Relaxed structures: CuInO2

Shear strain was applied to CuInO2 between [11-20] and [0001]. The strain is the decrease of the right angle between them, in hundredths of a radian. Only the atoms relaxed in the strained cells.

CuInO2 (P63/mmc), +1.2% shear strain between [11-20] and [0001], relaxed in PBE:
{"group": "C2/c", "cell": {"a": 3.36, "b": 5.819, "c": 11.645, "beta": 90.69}, "sites": [["Cu", "4e", 0, 0.3333, 0.75], ["In", "4a", 0, 0, 0], ["O", "8f", 0.0033, 0.3333, 0.5915]]}

CuInO2 (P63/mmc), +2.4% shear strain between [11-20] and [0001], relaxed in PBE:
{"group": "C2/c", "cell": {"a": 3.36, "b": 5.819, "c": 11.646, "beta": 91.38}, "sites": [["Cu", "4e", 0, 0.3333, 0.75], ["In", "4a", 0, 0, 0], ["O", "8f", 0.0066, 0.3333, 0.5915]]}

CuInO2 (P63/mmc), +3.6% shear strain between [11-20] and [0001], relaxed in PBE:
{"group": "C2/c", "cell": {"a": 3.36, "b": 5.819, "c": 11.647, "beta": 92.06}, "sites": [["Cu", "4e", 0, 0.3332, 0.75], ["In", "4a", 0, 0, 0], ["O", "8f", 0.0098, 0.3333, 0.5916]]}
